Tetragonal K2CdGeO4 from first principles

The starting structure is a calculated one from the Alexandria database (agm004760689).

How was it computed?
We optimised the atoms and lattice with plane-wave r2SCAN in our DFT code, keeping the symmetry. For comparison we relaxed it with the hybrid HSE06 (our DFT code), PBEsol (our DFT code) and the machine-learned potential SevenNet-0.

Computing times, on virtual CPUs of a shared AMD EPYC server
Method | k-points | One run
r2SCAN (our DFT code) | 6×6×6 | 70 s on 1 CPU
r2SCAN (VASP) | 6×6×6 | not given
PBEsol (our DFT code) | 6×6×6 | 51 s on 1 CPU
r2SCAN+D3(BJ)-ATM (our DFT code) | 6×6×6 | 31 s on 1 CPU
HSE06 (our DFT code) | 6×6×6 | 1.7 min on 4 CPUs
HISS (our DFT code) | 3×3×3 | 40 s on 1 CPU
SevenNet-0 | n/a | under 1 s on 1 CPU
One run is the wall time to compute the 8-atom cell from scratch, at fixed geometry with those k-points, plus any analysis of its bands, orbitals and charges, which differs between methods.

What does the calculation predict?
Property | r2SCAN | HSE06 | PBEsol | SevenNet-0
Band gap (eV) | 2.98 | 4.05 | 2.41 | n/a
Formation energy (eV/atom) | −1.761 | −1.626 | −1.630 | −1.634
Volume per atom (Å³) | 16.57 | 16.99 | 16.53 | 17.66
Bulk modulus (GPa) | n/a | n/a | 50 | 44
Harmonic-mean electron mass (m_e) | 0.407 | n/a | 0.392 | n/a
Shear modulus (GPa) | n/a | n/a | 15 | 14

In r2SCAN the gap is indirect; the valence edge is mainly O p.

What is known of its stability?
At 0 K, PBEsol finds no imaginary vibration at the zone centre, though SevenNet-0 finds it unstable, with imaginary vibration in a supercell of 64 atoms (down to 40i cm⁻¹).

Where are the atoms?
The crystal is tetragonal (I-4). Its primitive cell in extended XYZ format, in Å:
8
Lattice="-2.964 2.964 3.772 2.964 -2.964 3.772 2.964 2.964 -3.772" pbc="T T T"
O -0.873 1.746 2.821
O 1.218 2.091 0.951
O 3.837 1.218 -0.951
O 1.746 0.873 4.723
K 0 0 0
K 2.964 0 1.886
Ge 0 2.964 1.886
Cd 0 0 3.772

K has 4 O at 2.60 to 2.88 Å; Cd has 4 O at 2.17 Å; Ge has 4 O at 1.77 Å.